Crystal record: SbB2N3 (P63/mmc)

SbB2N3 was derived from AlB2N3 (P-3m1; itself made from BN by substitution) by replacing Al by Sb.

Structure relaxed by rev-vdW-DF2 in the program VASP.

Computing times, on virtual CPUs of a shared server
Method | k-points | One run
rev-vdW-DF2 (VASP) | 14×14×1 | 2.8 min on 1 CPU
r2SCAN+rVV10 (VASP) | 14×14×1 | 25 min on 1 CPU
One run is the wall time to compute the 12-atom cell from scratch, at fixed geometry with those k-points, plus any analysis of its bands, orbitals and charges, which differs between methods.

A machine-learned potential finds that this structure, once disturbed, distorts and gains at least 1259 meV per atom. The density of states is a broadened average over interpolated bands, and can be 20% or more from the value at the Fermi level itself.

Property | rev-vdW-DF2
Formation energy (eV/atom) | 0.511
Volume per atom (Å³) | 12.60
Density of states within 0.4 eV of E_F (states/eV per atom) | 0.43

It has no band gap in rev-vdW-DF2, and the states at the Fermi level are mainly N p.

In rev-vdW-DF2 it is unstable against its elements.

The crystal is hexagonal (P63/mmc). Its primitive cell in extended XYZ format, in Å:
12
Lattice="2.6344 0 0 -1.3172 2.2814 0 0 0 25.1587" pbc="T T T"
B 0 1.521 2.635
B 0 1.521 9.944
B 1.317 0.76 15.214
B 1.317 0.76 22.524
N 0 0 0
N 0 0 2.665
N 0 0 9.914
N 0 0 12.579
N 0 0 15.245
N 0 0 22.493
Sb 1.317 0.76 6.29
Sb 0 1.521 18.869